Crystal record: Co4Ni3Ir (P2/m)

This crystal was modelled from Co4Ni3Ag (P2/m; itself made from Ni by substitution) by replacing Ag by Cu, then replacing Cu by Ir.

Structure relaxed by PBEsol in the program VASP. Also run on that structure: SCAN+rVV10 (VASP) and r2SCAN (Quantum ESPRESSO). Relaxed separately: the machine-learned potential SevenNet-l3i5.

Computing times, on virtual CPUs of a shared AMD EPYC server
Method | k-points | One run
PBEsol (VASP) | 9×15×5 | not given
SCAN+rVV10 (VASP) | 9×15×5 | not given
r2SCAN (Quantum ESPRESSO) | 9×15×5 | 1.7 h on 16 CPUs
SevenNet-l3i5 | n/a | 1.2 s on 1 CPU
PBEsol+DMFT (w2dynamics) | 14×8×4 | not given
One run is the wall time to compute the 8-atom cell from scratch, at fixed geometry with those k-points, plus any analysis of its bands, orbitals and charges, which differs between methods. DMFT's k-points and times are for primitive cells, which can have fewer atoms, and one run covers its bands and all the iterations of its loop.

SCAN+rVV10 is the meta-GGA SCAN with nonlocal correlation for dispersion forces. The density of states is a broadened average over interpolated bands, and can be 20% or more from the value at the Fermi level itself. The spins were started parallel, and another order may lie lower.

{"space_group": "P2/m (No. 10)", "abc_angstrom": [4.337, 2.502, 8.221], "angles": [90, 99.68, 90], "sites": [["Co", "2n", 0.2426, 0.5, 0.7551], ["Co", "1b", 0, 0.5, 0], ["Co", "1c", 0, 0, 0.5], ["Ni", "2m", 0.248, 0, 0.2428], ["Ni", "1d", 0.5, 0, 0], ["Ir", "1h", 0.5, 0.5, 0.5]]}

Property | Method and value
Formation energy (eV/atom) | PBEsol gives 0.039, SevenNet-l3i5 gives 0.040
Spin moment per atom (μB) | PBEsol gives 1.10, SCAN+rVV10 gives 1.21, r2SCAN gives 1.28
Volume per atom (Å³) | PBEsol gives 10.99, SevenNet-l3i5 gives 11.35
Bulk modulus (GPa) | SevenNet-l3i5 gives 222
Density of states at E_F (states/eV per atom) | PBEsol gives 1.19, SCAN+rVV10 gives 0.80, r2SCAN gives 0.91

It has no band gap in PBEsol, and the states at the Fermi level are mainly Co d and Ni d. Dynamical mean-field theory (PBEsol+DMFT in w2dynamics; U = 7.3 eV and J = 0.88 eV on Co d; U = 8.5 eV and J = 0.93 eV on Ni d) describes the paramagnet at 600 K. Such results depend on U and J. The paramagnet is a metal whose quasiparticles are damped, so its mass enhancement is rough. It has a mass enhancement of 2.3 and unscreened d moments of up to 1.0 μB.

At 0 K, SevenNet-l3i5 finds no imaginary vibration in a supercell of 64 atoms. In PBEsol it is unstable against its elements.